Computed properties of LiTiIrSn (F-43m)

LiTiIrSn was derived from LiTiIrGe (F-43m) by replacing Ge by Sn.

How was it computed?
r2SCAN: meta-GGA DFT (VASP), gave the structure
HSE06: hybrid DFT (VASP), at the r2SCAN geometry

Computing times, on virtual CPUs of a shared Intel Xeon server
Method | k-points | One run
r2SCAN (VASP) | 8×8×8 | not given
MS2 (GPAW) | 8×8×8 | 56 s on 2 CPUs
TASK (GPAW) | 8×8×8 | 40 s on 2 CPUs
HSEsol (VASP) | 5×5×5 | not given
HSE06 (VASP) | 5×5×5 | not given
RPA@r2SCAN (VASP) | n/a | not given
One run is the wall time to compute the 4-atom cell from scratch, at fixed geometry with those k-points, plus any analysis of its bands, orbitals and charges, which differs between methods. The RPA's time for a cell covers about twenty starts of its program, on the primitive cell and several k-meshes, which count as one run.

Spin-orbit coupling is left out of the gap, though the crystal holds Ir. A mobility here is the drift mobility that phonons alone allow, with no impurities, defects or alloy disorder; a Hall mobility can be 0.6 to 2 times that. It is from the Boltzmann equation at the r2SCAN geometry, with bands fitted to a separate HSE06 run and spin–orbit coupling added. The phonons and couplings are PBEsol's, as the program for them takes no meta-GGA. The phonons are adjusted to match the speeds of sound and zone-centre vibrations of r2SCAN (VASP), and PBEsol's permittivity is lowered by a rule tuned to measured ones. In tests with r2SCAN the mobility was 0.7 to 1.2 times the highest measured one for the purest crystals (Si, Ge, GaAs and InP). Across 33 crystals this ratio was typically 1.3, as it was with PBEsol, and between 0.8 and 5 in four cases out of five. A change of under about 10% can be numerical.

Where are the atoms?
data_LiTiIrSn
_symmetry_space_group_name_H-M 'F-43m'
_symmetry_Int_Tables_number 216
_cell_length_a 6.276
_cell_length_b 6.276
_cell_length_c 6.276
_cell_angle_alpha 90
_cell_angle_beta 90
_cell_angle_gamma 90
loop_
_atom_site_label
_atom_site_fract_x
_atom_site_fract_y
_atom_site_fract_z
Li1 0 0 0
Ti1 0.25 0.25 0.25
Sn1 0.25 0.25 0.75
Ir1 0 0 0.5

What is known of its stability?
At 0 K, r2SCAN finds no imaginary vibration at the zone centre. The RPA's numerical error is about 5 meV per atom in a crystal with a clear gap and 15 in one without, or at times three times that, so it doesn't resolve smaller differences. In RPA@r2SCAN (VASP), at the r2SCAN geometry, this crystal's formation energy from the elements is −0.740 eV/atom.

What does the calculation predict?
Band gap (eV): r2SCAN gives 1.23, HSE06 gives 1.77
Formation energy (eV/atom): r2SCAN gives −0.781
Volume per atom (Å³): r2SCAN gives 15.45
Hole mobility at 300 K (mean over directions), in cm²/(V s): r2SCAN gives 60.3

In r2SCAN the gap is indirect; the valence edge is mainly Ti d and Ir d; the conduction edge is mainly Ti d.